Relaxed structures: Sb4Se3Te3

In Sb4Se3Te3, one Te atom in 9 (site 2 of 3) was replaced by P, As or I. All runs used one cell of 30 atoms, in which the atoms and the lattice relaxed.

Sb4Se3Te3 (Cm), relaxed in rVV10 (our DFT code):
{"group": "Cm", "cell": {"a": 7.397, "b": 4.267, "c": 19.79, "beta": 97.22}, "sites": [["Sb", "2a", 0.2, 0, 0.6006], ["Sb", "2a", 0.2052, 0.5, 0.1136], ["Sb", "2a", 0.2954, 0.5, 0.3887], ["Sb", "2a", 0.3005, 0, 0.9017], ["Se", "2a", 0.1033, 0, 0.3126], ["Se", "2a", 0.3931, 0.5, 0.6774], ["Se", "2a", 0.3974, 0, 0.1894], ["Te", "2a", 0.0033, 0, 0.0088], ["Te", "2a", 0.1032, 0.5, 0.8115], ["Te", "2a", 0.4986, 0, 0.4957]]}

Sb4Se3Te3 (Cm), relaxed in r2SCAN+D3(BJ) (VASP):
{"group": "Cm", "cell": {"a": 7.206, "b": 4.156, "c": 19.959, "beta": 96.92}, "sites": [["Sb", "2a", 0.199, 0, 0.5978], ["Sb", "2a", 0.2042, 0.5, 0.1102], ["Sb", "2a", 0.2966, 0.5, 0.3921], ["Sb", "2a", 0.3018, 0, 0.9048], ["Se", "2a", 0.1053, 0, 0.3181], ["Se", "2a", 0.3911, 0.5, 0.6727], ["Se", "2a", 0.3954, 0, 0.184], ["Te", "2a", 0.0031, 0, 0.0084], ["Te", "2a", 0.1052, 0.5, 0.8162], ["Te", "2a", 0.4984, 0, 0.4958]]}

P substituting for Te (site 2 of 3) in Sb4Se3Te3 (Cm), 1 in 9, relaxed in rVV10 (our DFT code):
30
Lattice="0.0167 7.3078 0.007 6.3371 -3.6394 0.007 -2.1493 -1.2409 -19.6884" pbc="T T T"
Sb 4.176 -0.204 -17.589
Sb -0.212 0.06 -17.596
Sb 2.246 3.729 -17.61
P 4.167 -2.46 -16.168
Te 2.069 1.191 -15.905
Te -0.041 4.845 -15.905
Se 2.141 -1.231 -13.414
Se -0.018 2.422 -13.411
Se 4.235 2.479 -13.407
Sb -0.022 -0.008 -11.879
Sb 4.212 -0.006 -11.872
Sb 2.122 3.658 -11.862
Te 4.209 -2.435 -9.819
Te 2.11 1.212 -9.779
Te -0.002 4.87 -9.779
Sb 2.063 -1.227 -7.669
Sb -0.016 2.423 -7.657
Sb 4.2 2.41 -7.662
Se -0.022 -0.013 -6.155
Se 4.208 -0.003 -6.148
Se 2.077 3.632 -6.137
Se 4.222 -2.428 -3.752
Se 2.153 1.229 -3.727
Se 0.034 4.899 -3.727
Sb 2.145 -1.204 -2.258
Sb 4.26 2.47 -2.251
Sb 0.038 2.455 -2.056
Te 0.007 -0.013 -0.133
Te 4.223 0.022 -0.126
Te 2.132 3.664 -0.136

P substituting for Te (site 2 of 3) in Sb4Se3Te3 (Cm), 1 in 9, relaxed in r2SCAN+D3(BJ) (VASP):
30
Lattice="0.012 7.123 0.0034 6.1747 -3.5511 0.0034 -2.0756 -1.1984 -19.795" pbc="T T T"
Sb 4.084 -0.177 -17.758
Sb -0.178 0.06 -17.762
Sb 2.183 3.632 -17.782
P 4.074 -2.392 -16.371
Te 2.03 1.169 -16.074
Te -0.026 4.732 -16.074
Se 2.094 -1.198 -13.406
Se -0.016 2.363 -13.406
Se 4.13 2.419 -13.403
Sb -0.017 0.002 -11.897
Sb 4.114 -0.009 -11.894
Sb 2.076 3.571 -11.886
Te 4.112 -2.37 -9.879
Te 2.063 1.186 -9.836
Te 0.005 4.752 -9.836
Sb 2.022 -1.186 -7.781
Sb 0.002 2.373 -7.774
Sb 4.104 2.351 -7.778
Se 0 -0.005 -6.287
Se 4.116 0.01 -6.283
Se 2.033 3.546 -6.276
Se 4.1 -2.377 -3.672
Se 2.101 1.193 -3.643
Se 0.03 4.781 -3.643
Sb 2.087 -1.177 -2.203
Sb 4.145 2.403 -2.2
Sb 0.029 2.389 -2.007
Te 0.007 -0.012 -0.108
Te 4.114 0.019 -0.105
Te 2.07 3.567 -0.115

As substituting for Te (site 2 of 3) in Sb4Se3Te3 (Cm), 1 in 9, relaxed in rVV10 (our DFT code):
30
Lattice="0.0153 7.3297 0.0068 6.3553 -3.6516 0.0068 -2.1538 -1.2435 -19.6446" pbc="T T T"
Sb 4.194 -0.153 -17.568
Sb -0.164 0.04 -17.575
Sb 2.219 3.721 -17.585
As 4.187 -2.463 -16.005
Te 2.077 1.2 -15.887
Te -0.035 4.859 -15.887
Se 2.151 -1.242 -13.38
Se -0.027 2.425 -13.377
Se 4.241 2.493 -13.374
Sb -0.03 -0.005 -11.846
Sb 4.223 -0.015 -11.839
Sb 2.128 3.669 -11.833
Te 4.22 -2.444 -9.804
Te 2.112 1.214 -9.754
Te -0.006 4.883 -9.754
Sb 2.065 -1.229 -7.648
Sb -0.012 2.434 -7.635
Sb 4.21 2.412 -7.641
Se -0.02 -0.016 -6.139
Se 4.218 0 -6.133
Se 2.079 3.64 -6.126
Se 4.224 -2.442 -3.749
Se 2.165 1.23 -3.725
Se 0.034 4.92 -3.725
Sb 2.151 -1.207 -2.251
Sb 4.272 2.475 -2.244
Sb 0.041 2.464 -2.084
Te 0.008 0.002 -0.148
Te 4.248 0.015 -0.141
Te 2.125 3.667 -0.15

As substituting for Te (site 2 of 3) in Sb4Se3Te3 (Cm), 1 in 9, relaxed in r2SCAN+D3(BJ) (VASP):
30
Lattice="0.0133 7.1383 0.0037 6.1886 -3.5576 0.0037 -2.0825 -1.2024 -19.7669" pbc="T T T"
Sb -0.144 0.042 -17.753
Sb 2.162 3.625 -17.772
Sb 4.095 -0.138 -17.75
As 4.086 -2.395 -16.231
Te 2.034 1.175 -16.069
Te -0.023 4.74 -16.069
Se 2.096 -1.203 -13.381
Se -0.019 2.366 -13.38
Se 4.137 2.425 -13.377
Sb -0.025 0.001 -11.873
Sb 4.118 -0.015 -11.869
Sb 2.077 3.576 -11.865
Te 4.117 -2.377 -9.862
Te 2.064 1.187 -9.818
Te 0.002 4.759 -9.818
Sb 2.019 -1.192 -7.765
Sb -0.003 2.375 -7.756
Sb 4.108 2.352 -7.761
Se -0.003 -0.009 -6.274
Se 4.121 0.009 -6.27
Se 2.033 3.55 -6.268
Se 4.105 -2.384 -3.673
Se 2.113 1.198 -3.644
Se 0.036 4.797 -3.644
Sb 2.097 -1.176 -2.202
Sb 4.161 2.412 -2.198
Sb 0.036 2.398 -2.034
Te 0.011 0.001 -0.121
Te 4.136 0.017 -0.118
Te 2.067 3.57 -0.129

I substituting for Te (site 2 of 3) in Sb4Se3Te3 (Cm), 1 in 9, relaxed in rVV10 (our DFT code):
30
Lattice="0.035 7.4433 -0.005 6.4636 -3.6914 -0.005 -2.1432 -1.2374 -19.495" pbc="T T T"
Sb 0.149 -0.071 -17.691
Sb 4.334 0.185 -17.696
Sb 2.056 3.662 -17.679
Te 2.183 1.257 -15.867
Te 0.037 4.973 -15.867
I 4.332 -2.447 -15.773
Se 2.128 -1.198 -13.157
Se 0.072 2.516 -13.15
Se 4.347 2.462 -13.162
Sb 0.046 0.001 -11.672
Sb 4.344 0.059 -11.678
Sb 2.181 3.734 -11.666
Te 2.171 1.254 -9.651
Te 0.029 4.965 -9.651
Te 4.314 -2.458 -9.597
Sb 2.168 -1.25 -7.573
Sb -0.022 2.462 -7.562
Sb 4.322 2.522 -7.578
Se -0.019 -0.002 -6.097
Se 4.309 0.005 -6.102
Se 2.19 3.739 -6.099
Se 4.328 -2.45 -3.691
Se 2.163 1.274 -3.709
Se 0.042 4.947 -3.709
Sb 0.045 2.5 -2.365
Sb 2.179 -1.22 -2.223
Sb 4.354 2.518 -2.228
Te 2.189 3.738 -0.154
Te 0.004 -0.004 -0.138
Te 4.319 0.026 -0.143

I substituting for Te (site 2 of 3) in Sb4Se3Te3 (Cm), 1 in 9, relaxed in r2SCAN+D3(BJ) (VASP):
30
Lattice="0.0888 7.2276 -0.0118 6.3037 -3.5369 -0.0118 -2.0779 -1.1997 -19.6521" pbc="T T T"
Sb 0.147 -0.068 -17.905
Sb 4.247 0.212 -17.917
Sb 2.071 3.588 -17.868
Te 2.172 1.249 -16.116
Te 0.096 4.845 -16.116
I 4.291 -2.307 -15.965
Se 2.09 -1.142 -13.179
Se 4.289 2.432 -13.191
Se 0.131 2.468 -13.175
Sb 0.092 0.017 -11.719
Sb 4.292 0.122 -11.731
Sb 2.183 3.653 -11.725
Te 4.214 -2.351 -9.668
Te 2.146 1.236 -9.743
Te 0.072 4.829 -9.743
Sb 2.121 -1.207 -7.695
Sb -0.024 2.379 -7.686
Sb 4.247 2.492 -7.707
Se 2.174 3.647 -6.262
Se -0.041 0.004 -6.237
Se 4.215 0.014 -6.249
Se 4.164 -2.38 -3.623
Se 2.141 1.28 -3.642
Se 0.108 4.802 -3.642
Sb 0.135 2.47 -2.291
Sb 2.164 -1.174 -2.18
Sb 4.297 2.513 -2.192
Te 2.167 3.643 -0.196
Te 0 0.002 -0.136
Te 4.234 0.05 -0.148
